Relaxed structures: TiO2

In TiO2, one Ti atom in 8 was replaced by V or Pd. All runs used one cell of 24 atoms, in which the atoms and the lattice relaxed.

V substituting for Ti in TiO2 (Pbcn), 1 in 8, spin-polarized, relaxed in r2SCAN (VASP):
24
Lattice="-4.9214 0.0151 4.5504 -4.9028 0.0051 -4.5305 0.0207 -5.5067 -4.5465" pbc="T T T"
O -4.499 -4.864 -8.063
O -5.305 -3.397 -5.785
O -7.76 -4.85 -5.562
O -2.845 -4.838 -5.584
Ti -6.107 -4.556 -4.513
Ti -1.251 -4.524 -4.514
O -4.495 -4.837 -3.503
O -6.964 -3.39 -3.31
O -2.041 -3.38 -3.304
O -4.516 -2.095 -3.316
Ti -8.594 -3.679 -2.278
Ti -6.146 -1.79 -2.274
Ti -3.677 -3.682 -2.242
V -1.153 -1.825 -2.203
O -5.304 -3.403 -1.231
O -7.763 -2.087 -1.231
O -2.862 -2.084 -1.246
O -5.32 -0.635 -1.043
Ti -3.691 -0.954 -0.024
Ti -8.521 -0.933 0.072
O -2.055 -0.633 1.021
O -6.959 -0.653 1.055
O -4.522 -2.091 1.224
O -5.359 -0.694 3.462

V substituting for Ti in TiO2 (Pbcn), 1 in 8, spin-polarized, relaxed in PBEsol (Quantum ESPRESSO):
24
Lattice="-4.896 0.0162 4.5423 -4.8733 -0.004 -4.5179 0.0182 -5.4951 -4.5423" pbc="T T T"
O -4.474 -4.859 -8.048
O -5.284 -3.398 -5.772
O -2.835 -4.829 -5.577
O -7.719 -4.847 -5.545
Ti -6.075 -4.544 -4.499
Ti -1.251 -4.511 -4.509
O -4.47 -4.83 -3.497
O -6.93 -3.391 -3.301
O -2.033 -3.38 -3.302
O -4.489 -2.095 -3.308
Ti -8.556 -3.678 -2.278
Ti -6.113 -1.786 -2.262
Ti -3.661 -3.685 -2.244
V -1.145 -1.822 -2.198
O -2.835 -2.076 -1.252
O -5.274 -3.399 -1.231
O -7.722 -2.086 -1.227
O -5.293 -0.639 -1.039
Ti -3.666 -0.961 -0.031
Ti -8.469 -0.941 0.078
O -2.04 -0.634 1.014
O -6.911 -0.667 1.064
O -4.505 -2.078 1.221
O -5.329 -0.695 3.452

Pd substituting for Ti in TiO2 (Pbcn), 1 in 8, relaxed in r2SCAN (VASP):
24
Lattice="-4.9527 0 4.5498 -4.9309 0 -4.5264 0.0109 -5.5167 -4.5381" pbc="T T T"
O -4.526 -4.858 -8.035
O -5.302 -3.403 -5.732
O -7.796 -4.858 -5.55
O -2.857 -4.852 -5.564
Ti -1.182 -4.619 -4.587
Ti -6.208 -4.619 -4.472
O -4.534 -4.852 -3.495
O -7.01 -3.388 -3.288
O -2.088 -3.403 -3.327
O -4.546 -2.105 -3.294
Ti -8.622 -3.707 -2.26
Pd -1.23 -1.956 -2.266
Ti -6.172 -1.787 -2.254
Ti -3.722 -3.707 -2.249
O -5.334 -3.388 -1.22
O -7.798 -2.105 -1.215
O -2.911 -2.104 -1.214
O -5.343 -0.635 -1.026
Ti -8.648 -0.984 0.02
Ti -3.706 -0.92 0.009
O -2.07 -0.635 1.043
O -7.038 -0.606 1.06
O -4.502 -2.104 1.231
O -5.327 -0.606 3.507

Pd substituting for Ti in TiO2 (Pbcn), 1 in 8, relaxed in PBEsol (Quantum ESPRESSO):
24
Lattice="-4.9303 0 4.5411 -4.9076 0 -4.5166 0.0114 -5.5019 -4.5289" pbc="T T T"
O -4.503 -4.843 -8.019
O -5.271 -3.398 -5.718
O -2.841 -4.837 -5.551
O -7.76 -4.843 -5.537
Ti -1.171 -4.602 -4.578
Ti -6.185 -4.602 -4.461
O -4.514 -4.837 -3.488
O -6.976 -3.376 -3.283
O -2.085 -3.398 -3.322
O -4.525 -2.099 -3.287
Ti -8.575 -3.707 -2.253
Pd -1.224 -1.952 -2.261
Ti -3.711 -3.707 -2.245
Ti -6.143 -1.77 -2.249
O -5.31 -3.376 -1.216
O -7.761 -2.099 -1.211
O -2.902 -2.096 -1.21
O -5.318 -0.633 -1.025
Ti -8.608 -0.991 0.021
Ti -3.689 -0.925 0.009
O -2.061 -0.633 1.043
O -7.005 -0.602 1.057
O -4.476 -2.096 1.229
O -5.304 -0.602 3.503
